Relaxed structures: LiH3Se2O6

One point defect at a time was put into LiH3Se2O6: H vacancy (site 2 of 3); Se-on-Li antisite; Se interstitial. The perfect cell has 72 atoms. Its lattice was held, and the atoms relaxed.

LiH3Se2O6 (P1), relaxed in HSE06:
72
Lattice="-7.1034 0 -5.9699 -5.4886 -8.3827 0.0121 -3.8739 8.3827 5.994" pbc="T T T"
Se -10.109 -5.21 -4.604
Se -6.308 -0.854 -4.359
O -11.453 -6.07 -4.205
O -7.326 -2.17 -4.172
H -8.875 1.271 -4.015
O -9.579 -4.537 -3.091
Li -8.966 -1.786 -3.011
O -8.638 0.255 -2.871
H -6.513 1.885 -2.635
H -9.463 -5.231 -2.356
H -9.463 3.152 -2.356
O -10.835 -1.916 -1.806
O -5.346 -1.916 -1.818
O -6.708 -6.681 -1.68
O -12.197 1.702 -1.668
O -6.708 1.702 -1.68
Se -12.046 -3.173 -1.607
Se -6.558 -3.172 -1.619
Se -8.245 0.854 -1.361
Se -2.756 0.854 -1.373
Se -13.733 0.854 -1.349
O -9.262 -6.213 -1.174
O -13.391 -2.312 -1.208
O -7.902 -2.312 -1.22
O -9.262 2.17 -1.174
H -10.813 -1.271 -1.018
H -5.324 -1.271 -1.03
O -11.517 -3.845 -0.094
O -6.028 -3.845 -0.106
O -11.517 4.538 -0.094
Li -5.413 -6.596 -0.026
Li -10.901 1.786 -0.014
Li -5.413 1.786 -0.026
O -10.576 -0.256 0.125
O -5.087 -0.256 0.113
O -10.576 8.127 0.125
H -2.962 -1.885 0.35
H -8.451 -1.885 0.362
H -8.451 6.497 0.362
H -11.401 -3.15 0.642
H -5.912 -3.15 0.63
H -11.401 5.232 0.642
O -12.771 1.916 1.191
O -7.283 1.916 1.179
O -1.794 1.916 1.167
O -8.646 -1.703 1.316
O -3.158 -1.703 1.304
O -8.646 6.68 1.316
Se -8.494 3.172 1.378
Se -3.005 3.172 1.366
Se -10.182 -0.854 1.636
Se -4.694 -0.854 1.623
O -11.2 -2.17 1.822
O -5.712 -2.17 1.81
O -9.838 2.313 1.777
O -4.35 2.313 1.765
H -12.749 1.271 1.979
H -7.26 1.271 1.967
O -7.965 3.845 2.891
O -2.476 3.845 2.879
Li -7.351 -1.786 2.971
Li -7.351 6.597 2.971
O -12.512 0.255 3.123
O -7.024 0.255 3.111
H -4.898 1.885 3.347
H -10.387 1.885 3.359
H -7.848 3.152 3.626
O -3.731 6.466 4.164
Se -4.943 5.21 4.363
O -7.647 2.17 4.808
O -6.287 6.07 4.762
H -3.71 7.112 4.952

LiH3Se2O6 (started in P1), relaxed in PBEsol (doubtful: it relaxed to a cell whose proportions differ from the given one's by over 8%):
{"group": "Pc", "cell": {"a": 5.456, "b": 7.897, "c": 6.989, "beta": 122.39}, "sites": [["H", "2a", 0.0136, 0.1133, 0.1125], ["H", "2a", 0.4998, 0.2659, 0.0419], ["H", "2a", 0.912, 0.3583, 0.8361], ["Li", "2a", 0.9946, 0.2569, 0.4969], ["O", "2a", 0.0779, 0.4738, 0.0127], ["O", "2a", 0.1766, 0.2229, 0.3021], ["O", "2a", 0.4084, 0.2127, 0.8003], ["O", "2a", 0.5813, 0.2941, 0.21], ["O", "2a", 0.8005, 0.2762, 0.6906], ["O", "2a", 0.8946, 0.022, 0.9809], ["Se", "2a", 0.3373, 0.3968, 0.2706], ["Se", "2a", 0.6109, 0.109, 0.724]]}

LiH3Se2O6 (P1), relaxed in r2SCAN:
72
Lattice="-7.0556 0 -5.9767 -5.4538 -7.9275 0.0145 -3.8519 7.9275 6.0057" pbc="T T T"
Se -10.02 -4.807 -4.625
Se -6.302 -0.799 -4.355
O -11.384 -5.625 -4.184
O -7.278 -2.163 -4.179
H -8.841 1.178 -4.009
O -9.429 -4.12 -3.112
Li -8.969 -1.901 -2.999
O -8.641 0.197 -2.863
H -6.472 1.8 -2.643
H -9.338 -4.818 -2.36
H -9.338 3.11 -2.36
O -10.767 -1.815 -1.813
O -5.314 -1.815 -1.828
O -6.653 -6.311 -1.684
O -12.107 1.617 -1.67
O -6.653 1.617 -1.684
Se -11.946 -3.121 -1.622
Se -6.493 -3.121 -1.636
Se -8.227 0.799 -1.351
Se -2.774 0.799 -1.366
O -9.202 -5.764 -1.176
O -13.311 -2.303 -1.181
O -7.857 -2.303 -1.195
O -9.202 2.164 -1.176
H -10.768 -1.178 -1.008
H -5.314 -1.178 -1.022
O -5.9 -3.806 -0.123
O -11.354 4.121 -0.109
O -5.9 4.121 -0.123
Li -5.441 -6.027 -0.01
Li -10.895 1.9 0.004
Li -5.441 1.9 -0.01
O -10.566 -0.197 0.139
O -5.112 -0.197 0.125
O -10.566 7.73 0.139
H -2.945 -1.801 0.346
H -8.398 -1.801 0.36
H -8.398 6.126 0.36
H -11.264 -3.108 0.644
H -5.81 -3.108 0.63
H -11.264 4.82 0.644
O -12.692 1.816 1.191
O -7.238 1.816 1.176
O -1.784 1.816 1.162
O -8.58 -1.619 1.319
O -3.126 -1.619 1.304
O -8.58 6.309 1.319
Se -8.418 3.121 1.366
Se -2.964 3.121 1.352
Se -4.7 -0.799 1.637
Se -10.154 -0.799 1.651
O -11.13 -2.163 1.827
O -5.676 -2.163 1.812
O -9.782 2.302 1.808
O -4.328 2.302 1.793
H -12.693 1.178 1.997
H -7.24 1.178 1.982
O -7.827 3.808 2.88
O -2.373 3.808 2.865
Li -7.368 -1.901 2.993
Li -7.368 6.027 2.993
O -12.492 0.197 3.142
O -7.039 0.197 3.128
H -4.87 1.8 3.349
H -10.324 1.8 3.363
H -7.736 3.11 3.631
O -3.712 6.112 4.163
Se -4.891 4.807 4.355
Se -6.626 0.799 4.64
O -7.6 2.164 4.816
O -6.255 5.625 4.796
H -3.712 6.749 4.969

A neutral H vacancy (site 2 of 3) in LiH3Se2O6 (P1), 72-atom cell, spin-polarized, relaxed in HSE06:
71
Lattice="-7.1034 0 -5.9699 -5.4886 -8.3827 0.0121 -3.8739 8.3827 5.994" pbc="T T T"
Se -10.076 -5.159 -4.656
O -10.253 -1.784 -4.646
O -11.434 -5.984 -4.327
Se -6.319 -0.817 -4.348
O -7.316 -2.154 -4.172
H -8.969 1.272 -4.06
O -9.564 -4.517 -3.108
Li -8.989 -1.924 -2.997
O -8.821 0.182 -2.845
H -9.505 -5.218 -2.384
H -9.505 3.232 -2.416
O -10.829 -1.975 -1.794
O -5.325 -1.916 -1.8
O -6.727 -6.62 -1.665
O -12.174 1.677 -1.66
Se -12.057 -3.216 -1.58
Se -6.548 -3.156 -1.616
O -6.738 1.357 -1.594
Se -8.244 -7.511 -1.355
Se -8.299 0.88 -1.436
Se -13.72 0.844 -1.344
O -13.391 -2.339 -1.188
O -7.888 -2.279 -1.219
O -9.258 2.211 -1.164
O -9.295 -6.224 -1.149
H -10.797 -1.311 -1.029
H -5.301 -1.278 -1.005
O -6.048 -3.849 -0.104
O -6.038 4.514 -0.07
O -11.466 4.568 -0.114
Li -5.371 -6.54 -0.022
Li -5.459 1.671 -0.027
Li -10.945 1.817 0.04
O -10.502 -0.244 0.097
O -10.583 8.155 0.132
O -5.055 -0.304 0.158
H -8.425 -1.886 0.362
H -2.945 -1.914 0.363
H -8.456 6.528 0.388
H -5.917 -3.171 0.643
H -11.365 5.256 0.632
H -11.403 -3.157 0.656
O -12.739 1.94 1.167
O -7.315 1.88 1.211
O -1.821 1.936 1.164
O -8.62 -1.705 1.318
Se -3.058 3.177 1.325
O -8.639 6.742 1.336
Se -8.488 3.17 1.394
Se -10.146 -0.835 1.623
Se -4.669 -0.912 1.663
O -5.702 -2.216 1.845
O -11.187 -2.132 1.807
O -9.857 2.345 1.786
O -4.373 2.306 1.769
H -7.279 1.245 2.009
H -12.741 1.307 1.957
O -2.523 3.901 2.825
O -7.954 3.853 2.896
Li -7.34 -1.805 2.985
Li -7.337 6.652 2.967
O -6.993 0.221 3.121
O -12.489 0.279 3.123
H -10.405 1.929 3.372
H -4.89 1.872 3.357
H -7.822 3.15 3.627
O -3.719 6.511 4.154
Se -4.922 5.246 4.357
O -7.629 2.166 4.765
O -6.267 6.094 4.769
H -3.699 7.15 4.948

A neutral H vacancy (site 2 of 3) in LiH3Se2O6 (P1), 72-atom cell, spin-polarized, relaxed in PBEsol (doubtful: it relaxed to a cell whose proportions differ from the given one's by over 8%):
71
Lattice="-7.1214 0 -5.9586 -5.4558 -7.8967 -0.0431 -3.7903 7.8967 5.8724" pbc="T T T"
Se -10.076 -4.775 -4.677
O -10.198 -1.664 -4.738
O -11.477 -5.543 -4.272
Se -6.3 -0.78 -4.345
O -7.292 -2.16 -4.173
H -8.944 1.111 -4.014
O -9.482 -4.112 -3.135
Li -9.046 -1.978 -3.039
O -8.807 0.167 -2.931
H -9.382 -4.837 -2.371
H -9.39 3.094 -2.398
O -10.837 -1.818 -1.918
O -5.337 -1.774 -1.854
O -6.644 -6.25 -1.751
O -12.082 1.628 -1.791
Se -12.009 -3.13 -1.732
Se -6.531 -3.057 -1.676
O -6.673 1.341 -1.732
Se -8.24 0.838 -1.479
Se -8.197 -7.086 -1.417
Se -13.648 0.82 -1.443
O -13.392 -2.301 -1.279
O -9.211 -5.726 -1.221
O -7.903 -2.19 -1.241
O -9.188 2.235 -1.235
H -10.758 -1.164 -1.076
H -5.293 -1.118 -0.998
O -5.996 -3.764 -0.151
O -5.973 4.075 -0.167
O -11.371 4.153 -0.206
Li -5.512 1.83 -0.086
Li -10.944 1.959 -0.078
Li -5.449 -5.943 -0.043
O -15.983 -0.179 -0.044
O -10.455 -0.21 -0.047
O -5.065 -0.227 0.06
H -2.882 -1.861 0.225
H -8.312 -1.828 0.189
H -8.35 6.059 0.195
H -11.268 -3.093 0.546
H -5.821 -3.055 0.633
H -11.237 4.874 0.581
O -12.705 1.776 1.006
O -7.299 1.739 1.091
O -1.823 1.767 1.112
O -8.514 -1.633 1.185
O -8.527 6.306 1.179
Se -8.426 3.088 1.266
Se -3.003 3.077 1.275
Se -10.074 -0.813 1.502
Se -4.625 -0.838 1.582
O -11.086 -2.174 1.659
O -9.838 2.297 1.701
O -4.384 2.26 1.733
O -5.633 -2.203 1.76
H -12.664 1.141 1.857
H -7.223 1.107 1.96
O -7.846 3.783 2.778
O -2.43 3.795 2.79
Li -7.357 -1.897 2.884
O -12.41 0.208 2.928
Li -7.352 5.999 2.867
O -6.949 0.195 2.991
H -10.25 1.868 3.131
H -4.784 1.843 3.178
H -7.689 3.06 3.555
O -3.699 6.165 4.044
Se -4.845 4.831 4.239
O -7.522 2.194 4.66
O -6.247 5.635 4.676
H -3.641 6.808 4.907

A neutral H vacancy (site 2 of 3) in LiH3Se2O6 (P1), 72-atom cell, spin-polarized, relaxed in r2SCAN:
71
Lattice="-7.0556 0 -5.9767 -5.4538 -7.9275 0.0145 -3.8519 7.9275 6.0057" pbc="T T T"
Se -9.993 -4.778 -4.658
O -10.171 -1.645 -4.662
O -11.366 -5.56 -4.259
Se -6.302 -0.766 -4.344
O -7.273 -2.136 -4.171
H -8.915 1.172 -4.045
O -9.4 -4.121 -3.115
Li -8.986 -1.979 -2.988
O -8.806 0.154 -2.836
H -9.359 -4.823 -2.375
H -9.366 3.172 -2.404
O -10.774 -1.882 -1.813
O -5.288 -1.811 -1.811
O -6.663 -6.282 -1.669
O -12.093 1.612 -1.655
Se -11.967 -3.176 -1.627
Se -6.492 -3.088 -1.631
O -6.689 1.357 -1.637
Se -2.771 0.797 -1.36
Se -8.248 0.857 -1.425
Se -13.671 0.796 -1.322
O -9.223 -5.785 -1.153
O -13.321 -2.346 -1.179
O -7.842 -2.235 -1.192
O -9.199 2.216 -1.156
H -10.76 -1.231 -1.024
H -5.299 -1.169 -1.007
O -5.933 -3.794 -0.117
O -11.316 4.15 -0.11
O -5.923 4.065 -0.123
Li -5.41 -5.993 0.002
Li -5.484 1.818 -0.02
Li -10.916 1.92 0.042
O -10.484 -0.197 0.1
O -10.562 7.752 0.144
O -5.102 -0.217 0.161
H -8.361 -1.791 0.36
H -2.937 -1.808 0.351
H -8.41 6.136 0.375
H -11.27 -3.153 0.623
H -5.816 -3.107 0.644
H -11.242 4.845 0.648
O -12.666 1.819 1.171
O -7.271 1.794 1.209
O -1.797 1.826 1.161
O -8.551 -1.622 1.323
Se -2.999 3.12 1.32
O -8.576 6.341 1.33
Se -8.418 3.127 1.39
Se -10.124 -0.797 1.632
Se -4.683 -0.824 1.667
O -11.115 -2.15 1.791
O -5.662 -2.187 1.839
O -9.8 2.334 1.823
O -4.343 2.299 1.795
H -12.688 1.192 1.976
H -7.26 1.167 2.021
O -2.405 3.845 2.824
O -7.82 3.818 2.894
Li -7.357 -1.893 2.999
Li -7.353 6.054 2.987
O -12.471 0.198 3.145
O -7.014 0.176 3.146
H -10.338 1.826 3.377
H -4.868 1.796 3.363
H -7.72 3.113 3.645
O -3.706 6.141 4.16
Se -4.873 4.827 4.358
O -7.591 2.162 4.797
O -6.243 5.633 4.798
H -3.706 6.776 4.97

A neutral Se interstitial in LiH3Se2O6 (P1), 72-atom cell, relaxed in HSE06:
73
Lattice="-7.1034 0 -5.9699 -5.4886 -8.3827 0.0121 -3.8739 8.3827 5.994" pbc="T T T"
O -6.764 0.04 -5.402
O -10.116 -1.806 -4.78
Se -10.098 -5.139 -4.523
O -7.25 -2.317 -4.247
Se -6.357 -0.912 -4.105
H -8.914 1.355 -4.054
O -11.501 -5.885 -4.035
O -9.441 -4.522 -3.11
Li -8.969 -2.515 -3.071
O -8.668 0.306 -2.89
H -6.534 1.995 -2.636
H -9.371 -5.512 -1.953
O -10.701 -2.074 -1.874
H -9.466 2.788 -1.911
O -6.892 -6.402 -1.738
O -5.261 -2.057 -1.749
O -12.27 1.629 -1.678
O -6.771 1.761 -1.679
Se -11.973 -3.269 -1.63
Se -6.435 -3.341 -1.616
Se -8.23 -7.469 -1.355
Se -8.227 0.821 -1.398
O -7.835 -2.524 -1.327
O -9.39 -6.173 -1.168
H -10.764 -1.347 -1.168
O -13.192 -2.349 -1.073
O -9.327 2.133 -1.085
H -5.246 -1.369 -0.992
O -11.368 -4.039 -0.168
O -5.973 -3.979 -0.061
H -8.5 -1.988 0.048
O -10.677 -0.285 -0.013
O -4.913 -0.276 0.039
O -11.719 4.151 -0.038
Li -11.099 1.765 0.061
Li -5.519 2.116 0.067
H -2.891 -2.062 0.236
Li -5.433 -6.35 0.303
H -11.421 4.915 0.538
H -8.47 6.588 0.502
H -11.302 -3.346 0.572
H -5.794 -3.249 0.619
O -8.643 -1.677 0.985
O -7.347 1.934 1.094
O -12.912 1.834 1.17
O -1.871 2.027 1.173
Se -8.576 3.162 1.362
O -8.608 6.846 1.438
Se -10.201 -0.923 1.453
Se -4.484 -0.888 1.532
Se -3.085 3.275 1.546
O -11.182 -2.258 1.686
O -5.574 -2.157 1.715
O -9.89 2.257 1.764
O -4.441 2.345 1.8
H -7.265 1.299 1.894
H -12.877 1.228 1.961
Li -7.231 -1.491 2.259
O -8.005 3.783 2.87
O -7.005 0.289 2.964
Li -7.293 6.566 2.966
O -2.606 3.742 3.085
O -12.534 0.241 3.198
H -4.957 1.834 3.338
H -10.466 1.954 3.306
H -7.909 3.064 3.606
Se -3.35 6.27 4.171
O -9.832 -0.671 4.385
Se -5.162 4.738 4.354
Se -6.724 0.807 4.539
O -7.75 2.108 4.73
O -6.39 5.783 4.694
H -9.616 -0.404 5.342

A neutral Se interstitial in LiH3Se2O6 (P1), 72-atom cell, relaxed in PBEsol (doubtful: it relaxed to a cell whose proportions differ from the given one's by over 8%):
73
Lattice="-7.1214 0 -5.9586 -5.4558 -7.8967 -0.0431 -3.7903 7.8967 5.8724" pbc="T T T"
O -12.11 -7.766 -5.529
Se -10.117 -4.789 -4.583
O -7.2 -2.231 -4.273
Se -6.239 -0.832 -4.168
O -11.598 -5.439 -4.07
H -8.91 1.146 -4.031
O -9.42 -4.172 -3.161
Li -8.953 -2.112 -3.124
O -8.651 0.165 -2.965
H -6.478 1.94 -2.8
H -9.362 -5.048 -2.063
O -10.699 -1.843 -1.967
H -9.383 2.756 -2.042
O -6.874 -5.919 -1.789
Se -11.928 -3.106 -1.778
O -5.261 -1.853 -1.827
O -12.116 1.401 -1.786
O -6.701 1.603 -1.785
Se -6.438 -3.163 -1.73
Se -8.179 0.722 -1.451
Se -8.216 -7.031 -1.411
O -7.853 -2.33 -1.39
O -13.258 -2.207 -1.321
O -9.379 -5.716 -1.219
O -9.276 2.078 -1.183
H -10.7 -1.179 -1.128
H -5.231 -1.164 -1.005
O -5.967 -3.813 -0.153
O -5.952 4.06 -0.211
H -8.324 -1.947 -0.061
O -11.647 3.788 -0.07
O -10.545 -0.293 -0.03
O -4.977 -0.184 -0.006
Li -11.049 1.712 -0.002
Li -5.553 1.952 -0.037
H -2.812 -1.927 0.129
Li -5.498 -5.805 0.159
H -8.309 6.126 0.229
H -11.261 -3.125 0.535
H -5.684 -3.073 0.542
H -11.31 4.598 0.489
O -8.483 -1.721 0.945
O -12.937 1.624 1.009
O -7.319 1.734 0.989
O -2.877 -1.529 1.088
O -1.883 1.814 1.123
Se -8.499 3.033 1.211
O -8.44 6.36 1.21
Se -3.064 3.122 1.439
Se -10.03 -0.946 1.454
Se -4.434 -0.781 1.49
O -11.056 -2.297 1.652
O -5.398 -2.186 1.651
O -9.852 2.161 1.678
O -4.448 2.231 1.813
H -12.812 1.051 1.879
H -7.232 1.1 1.856
Li -7.091 -1.71 2.314
O -7.894 3.704 2.714
Li -7.306 5.951 2.849
O -6.978 0.173 2.867
O -12.446 0.188 2.989
O -2.496 3.685 2.961
H -10.334 1.936 3.103
H -4.806 1.704 3.192
H -7.741 2.96 3.496
Se -3.411 5.945 4.09
O -9.962 -0.588 4.347
Se -5.14 4.322 4.285
Se -6.624 0.722 4.454
O -7.569 2.131 4.58
O -6.423 5.329 4.65
H -4.138 7.607 5.333

A neutral Se interstitial in LiH3Se2O6 (P1), 72-atom cell, relaxed in r2SCAN:
73
Lattice="-7.0556 0 -5.9767 -5.4538 -7.9275 0.0145 -3.8519 7.9275 6.0057" pbc="T T T"
O -6.675 0.127 -5.445
Se -10.066 -4.792 -4.526
O -7.161 -2.211 -4.236
Se -6.239 -0.808 -4.138
H -8.881 1.189 -4.09
O -11.5 -5.483 -4.012
O -9.348 -4.198 -3.124
Li -8.894 -2.155 -3.074
O -8.64 0.156 -2.876
H -6.511 1.886 -2.658
H -9.332 -5.139 -1.958
H -9.35 2.699 -1.952
O -10.615 -1.897 -1.873
O -5.208 -1.902 -1.773
O -6.886 -5.991 -1.717
Se -6.404 -3.196 -1.667
Se -11.857 -3.148 -1.672
O -12.128 1.412 -1.662
O -6.723 1.622 -1.693
Se -8.197 0.706 -1.381
Se -2.772 0.819 -1.363
O -7.786 -2.36 -1.321
O -9.379 -5.793 -1.158
O -13.141 -2.248 -1.187
H -10.69 -1.222 -1.11
O -9.289 2.058 -1.115
H -5.241 -1.228 -1.004
O -5.845 4.052 -0.174
O -5.914 -3.852 -0.104
O -11.615 3.791 0.009
H -8.413 -1.913 0.098
O -10.594 -0.259 0.086
O -5.005 -0.16 0.09
Li -11.072 1.734 0.117
Li -5.513 1.951 0.066
H -2.857 -1.886 0.248
Li -5.481 -5.854 0.261
H -8.386 6.215 0.418
H -11.234 -3.183 0.6
H -5.695 -3.125 0.582
H -11.319 4.567 0.576
O -8.536 -1.679 1.061
O -7.314 1.808 1.078
O -1.887 1.833 1.119
O -2.923 -1.527 1.178
O -12.916 1.669 1.153
Se -8.508 3.089 1.318
O -8.486 6.437 1.371
Se -3.053 3.154 1.497
Se -10.1 -0.9 1.555
Se -4.488 -0.767 1.57
O -5.442 -2.158 1.725
O -11.088 -2.248 1.771
O -9.831 2.224 1.796
H -7.257 1.177 1.898
O -4.423 2.271 1.863
H -12.858 1.09 1.971
Li -7.135 -1.694 2.401
O -7.871 3.761 2.806
O -6.998 0.187 2.963
O -2.442 3.661 2.992
Li -7.309 5.997 2.967
O -12.496 0.161 3.198
H -4.883 1.677 3.367
H -10.402 1.857 3.356
H -7.778 3.039 3.554
Se -3.379 5.943 4.215
Se -5.159 4.368 4.396
O -9.882 -0.578 4.454
Se -6.713 0.723 4.546
O -7.654 2.107 4.679
O -6.402 5.394 4.762
H -4.169 7.624 5.392
